Tetragonal MnAg2 from first principles

This crystal was modelled from TiAg2 (P4/nmm) by replacing Ti by Mn.

Method
PBEsol: plane-wave DFT (our DFT code), gave the structure
HSE06: hybrid DFT (our DFT code), relaxed for itself
SevenNet-l3i5: machine-learned potential, relaxed for itself
r2SCAN: meta-GGA DFT (VASP), relaxed for itself

Computing times, on virtual CPUs of a shared AMD EPYC server
Method | k-points | One run
PBEsol (our DFT code) | 13×13×3 | 43 s on 1 CPU
r2SCAN (VASP) | 13×13×3 | not given
OFR2 (VASP) | 13×13×3 | not given
HSE06 (our DFT code) | 11×11×3 | 43 s on 12 CPUs
SevenNet-l3i5 | n/a | under 1 s on 1 CPU
PBEsol+DMFT (w2dynamics) | 16×16×4 | not given
One run is the wall time to compute the 6-atom cell from scratch, at fixed geometry with those k-points, plus any analysis of its bands, orbitals and charges, which differs between methods. DMFT's k-points and times are for primitive cells, which can have fewer atoms, and one run covers its bands and all the iterations of its loop.

The formation energy's elemental references include antiferromagnetic fcc Mn. HSE06 tends to make a metal's bands too wide and its moments too large, so a GGA is often nearer to measurement. The density of states is a broadened average over interpolated bands, and can be 20% or more from the value at the Fermi level itself. Bulk MnAg2 was computed with parallel spins. At its relaxed geometry under PBEsol, the lower of two antiparallel starts ends about 55 meV per magnetic atom lower, so the moment, gap and stability given are not the ground state's.

Structure
The crystal is tetragonal (P4/nmm). Its primitive cell in POSCAR format:
MnAg2
1.0
2.8164 0 0
0 2.8164 0
0 0 11.7183
Mn Ag
2 4
Direct
0.5 0 0.0706
0 0.5 0.9294
0.5 0 0.4114
0 0.5 0.5886
0.5 0 0.7668
0 0.5 0.2332

Stability
At 0 K, PBEsol finds no imaginary vibration at the zone centre. In PBEsol it is unstable against its elements.

Properties
Formation energy (eV/atom): PBEsol gives 0.226, SevenNet-l3i5 gives 0.191, r2SCAN gives 0.056
Spin moment per atom (μB): PBEsol gives 1.11, HSE06 gives 1.49, r2SCAN gives 1.29
Volume per atom (Å³): PBEsol gives 15.49, SevenNet-l3i5 gives 17.50, r2SCAN gives 16.64
Bulk modulus (GPa): PBEsol gives 120, SevenNet-l3i5 gives 77, r2SCAN gives 69
Density of states at E_F (states/eV per atom): PBEsol gives 0.45, HSE06 gives 0.34, r2SCAN gives 0.51
Shear modulus (GPa): PBEsol gives 47, SevenNet-l3i5 gives 30, r2SCAN gives 34

It has no band gap in PBEsol, and the states at the Fermi level are mainly Mn d. It has none in HSE06 either. Dynamical mean-field theory (PBEsol+DMFT in w2dynamics; U = 6 eV and J = 0.76 eV on Mn d) describes the paramagnet at 600 K. Such results depend on U and J. The paramagnet is a bad metal, in which d electrons of Mn scatter too strongly to form quasiparticles, so it has no mass enhancement. It has unscreened d moments of up to 3.5 μB.